Relaxed structures: Cd2TiSnO6

In Cd2TiSnO6, one Sn atom in 4 was replaced by Al or Ga. All runs used one cell of 40 atoms, in which the atoms and the lattice relaxed.

Al substituting for Sn in Cd2TiSnO6 (R3), 1 in 4, spin-polarized, relaxed in PBEsol (VASP):
{"group": "R3", "cell": {"a": 10.664, "c": 14.858}, "sites": [["Al", "3a", 0, 0, 0.8438], ["Cd", "3a", 0, 0, 0.3666], ["Cd", "3a", 0, 0, 0.6371], ["Cd", "9b", 0.0057, 0.4986, 0.6336], ["Cd", "9b", 0.1662, 0.8308, 0.6964], ["O", "9b", 0.0101, 0.6496, 0.2428], ["O", "9b", 0.0134, 0.1519, 0.243], ["O", "9b", 0.0183, 0.1989, 0.5775], ["O", "9b", 0.0231, 0.3563, 0.0921], ["O", "9b", 0.0273, 0.8578, 0.0918], ["O", "9b", 0.1398, 0.6675, 0.092], ["O", "9b", 0.1535, 0.1384, 0.7609], ["O", "9b", 0.1684, 0.027, 0.904], ["Sn", "9b", 0.168, 0.3363, 0.1817], ["Ti", "3a", 0, 0, 0.1524], ["Ti", "9b", 0.1722, 0.8253, 0.4845]]}

Ga substituting for Sn in Cd2TiSnO6 (R3), 1 in 4, spin-polarized, relaxed in PBEsol (VASP):
{"group": "R3", "cell": {"a": 10.704, "c": 14.843}, "sites": [["Cd", "3a", 0, 0, 0.3658], ["Cd", "3a", 0, 0, 0.639], ["Cd", "9b", 0.0039, 0.4995, 0.6334], ["Cd", "9b", 0.1668, 0.8314, 0.6963], ["Ga", "3a", 0, 0, 0.8496], ["O", "9b", 0.0117, 0.6509, 0.2425], ["O", "9b", 0.0131, 0.1514, 0.2426], ["O", "9b", 0.018, 0.197, 0.5767], ["O", "9b", 0.024, 0.3567, 0.0918], ["O", "9b", 0.0275, 0.8579, 0.0916], ["O", "9b", 0.1413, 0.6686, 0.0915], ["O", "9b", 0.1589, 0.141, 0.7594], ["O", "9b", 0.1762, 0.03, 0.9068], ["Sn", "9b", 0.167, 0.3357, 0.1818], ["Ti", "3a", 0, 0, 0.1515], ["Ti", "9b", 0.1696, 0.8273, 0.4836]]}
